Relaxed structures: PtCd2Zn

A uniaxial stress strained PtCd2Zn along [001]. Positive strain is tensile. The atoms and the rest of the lattice relaxed, so that the only stress is the imposed one.

PtCd2Zn (P4/mmm), unstable to distortion according to a learned potential, relaxed in PBEsol (Quantum ESPRESSO) (doubtful):
{"group": "P4/mmm", "cell": {"a": 3.479, "c": 5.66}, "sites": [["Cd", "2h", 0.5, 0.5, 0.2522], ["Pt", "1b", 0, 0, 0.5], ["Zn", "1a", 0, 0, 0]]}

PtCd2Zn (P4/mmm), -2% uniaxial strain along [001], relaxed in PBEsol (Quantum ESPRESSO) (doubtful):
{"group": "P4/mmm", "cell": {"a": 3.518, "c": 5.547}, "sites": [["Cd", "2h", 0.5, 0.5, 0.2522], ["Pt", "1b", 0, 0, 0.5], ["Zn", "1a", 0, 0, 0]]}

PtCd2Zn (P4/mmm), -1% uniaxial strain along [001], relaxed in PBEsol (Quantum ESPRESSO) (doubtful):
{"group": "P4/mmm", "cell": {"a": 3.5, "c": 5.604}, "sites": [["Cd", "2h", 0.5, 0.5, 0.2522], ["Pt", "1b", 0, 0, 0.5], ["Zn", "1a", 0, 0, 0]]}

PtCd2Zn (P4/mmm), +1% uniaxial strain along [001], relaxed in PBEsol (Quantum ESPRESSO) (doubtful):
{"group": "P4/mmm", "cell": {"a": 3.466, "c": 5.717}, "sites": [["Cd", "2h", 0.5, 0.5, 0.2524], ["Pt", "1b", 0, 0, 0.5], ["Zn", "1a", 0, 0, 0]]}

PtCd2Zn (P4/mmm), +2% uniaxial strain along [001], relaxed in PBEsol (Quantum ESPRESSO) (doubtful):
{"group": "P4/mmm", "cell": {"a": 3.452, "c": 5.773}, "sites": [["Cd", "2h", 0.5, 0.5, 0.2526], ["Pt", "1b", 0, 0, 0.5], ["Zn", "1a", 0, 0, 0]]}

PtCd2Zn (P4/mmm), +2% uniaxial strain along [001], other dimensions held, relaxed in PBEsol (Quantum ESPRESSO) (doubtful):
{"group": "P4/mmm", "cell": {"a": 3.479, "c": 5.773}, "sites": [["Cd", "2h", 0.5, 0.5, 0.2534], ["Pt", "1b", 0, 0, 0.5], ["Zn", "1a", 0, 0, 0]]}
